Relaxed structures: CdS

In strained CdS, one Cd atom in 16 was replaced by Al, Ga or In. All runs used one cell of 32 atoms, in which the atoms and the lattice normal to the strained plane relaxed.

CdS (I4/mmm), under +3% of biaxial strain in the (001) plane, relaxed in PBEsol (VASP):
{"group": "I4/mmm", "cell": {"a": 3.937, "c": 5.29}, "sites": [["Cd", "2a", 0, 0, 0], ["S", "2b", 0, 0, 0.5]]}

Al substituting for Cd in CdS (I4/mmm), under +3% of biaxial strain in the (001) plane, 1 in 16, relaxed in PBEsol (VASP):
{"group": "Immm", "cell": {"a": 10.507, "b": 11.135, "c": 11.135}, "sites": [["Al", "2a", 0, 0, 0], ["Cd", "2b", 0, 0.5, 0.5], ["Cd", "2c", 0, 0, 0.5], ["Cd", "2d", 0, 0.5, 0], ["Cd", "8l", 0, 0.249, 0.249], ["Cd", "8m", 0.2492, 0, 0.249], ["Cd", "8n", 0.2492, 0.2489, 0], ["S", "4e", 0.2356, 0, 0], ["S", "4f", 0.25, 0.5, 0], ["S", "4g", 0, 0.2266, 0], ["S", "4h", 0, 0.2493, 0.5], ["S", "4i", 0, 0, 0.2266], ["S", "4j", 0, 0.5, 0.2495], ["S", "8k", 0.25, 0.25, 0.25]]}

Ga substituting for Cd in CdS (I4/mmm), under +3% of biaxial strain in the (001) plane, 1 in 16, relaxed in PBEsol (VASP):
{"group": "I4/mmm", "cell": {"a": 11.135, "c": 10.52}, "sites": [["Cd", "2b", 0, 0, 0.5], ["Cd", "4c", 0, 0.5, 0], ["Cd", "8h", 0.2493, 0.2493, 0], ["Cd", "16n", 0, 0.2493, 0.2495], ["Ga", "2a", 0, 0, 0], ["S", "4d", 0, 0.5, 0.25], ["S", "4e", 0, 0, 0.2397], ["S", "8f", 0.25, 0.25, 0.25], ["S", "8i", 0, 0.2347, 0], ["S", "8j", 0, 0.2504, 0.5]]}

In substituting for Cd in CdS (I4/mmm), under +3% of biaxial strain in the (001) plane, 1 in 16, relaxed in PBEsol (VASP):
{"group": "I4/mmm", "cell": {"a": 11.135, "c": 10.601}, "sites": [["Cd", "2b", 0, 0, 0.5], ["Cd", "4c", 0, 0.5, 0], ["Cd", "8h", 0.2489, 0.2489, 0.5], ["Cd", "16n", 0, 0.2509, 0.2505], ["In", "2a", 0, 0, 0], ["S", "4d", 0, 0.5, 0.25], ["S", "4e", 0, 0, 0.2483], ["S", "8f", 0.25, 0.25, 0.25], ["S", "8i", 0, 0.2443, 0], ["S", "8j", 0, 0.2506, 0.5]]}
